TiTaMo4 (Amm2)

The starting structure is that of Mo (Im-3m), with 1/6 of the Mo replaced by Ta and 1/6 of the Mo replaced by Ti in one ordered arrangement.

How was it computed?
PBE: plane-wave DFT, gave the structure
PET-OMat-S: machine-learned potential, relaxed for itself

Computing times, on virtual CPUs of a shared Intel Xeon (Granite Rapids) server
Method | k-points | One run
PBE | 11×8×11 | 3.9 min on 1 CPU
r2SCAN | 11×8×11 | 3.8 min on 1 CPU
PET-OMat-S | n/a | under 1 s on 1 CPU
One run is the wall time to compute the 6-atom cell from scratch, at fixed geometry with those k-points, plus any analysis of its bands, orbitals and charges, which differs between methods.

The density of states is a broadened average over interpolated bands, and can be 20% or more from the value at the Fermi level itself. The k-mesh alone can make changes of about 3% in the density of states, so its trend here is hardly resolved.

Where are the atoms?
The crystal is orthorhombic (Amm2). Its primitive cell in fractional coordinates:
a, b, c = 3.188, 4.489, 6.959 Å; α, β, γ = 90°, 103.24°, 90°
Ti 0.3283 0 0.6566
Mo 0.667 0 0.3341
Mo 0.4974 0.5 0.9949
Mo 0.8343 0.5 0.6686
Mo 0.1688 0.5 0.3376
Ta 0.0041 0 0.0082

What is known of its stability?
At 0 K, PET-OMat-S finds no imaginary vibration in a supercell of 24 atoms.

What does the calculation predict?
Formation energy (eV/atom): PBE gives −0.116, PET-OMat-S gives −0.108
Volume per atom (Å³): PBE gives 16.15, PET-OMat-S gives 16.16
Bulk modulus (GPa): PET-OMat-S gives 212
Density of states at E_F (states/eV per atom): PBE gives 0.65

It has no band gap in PBE.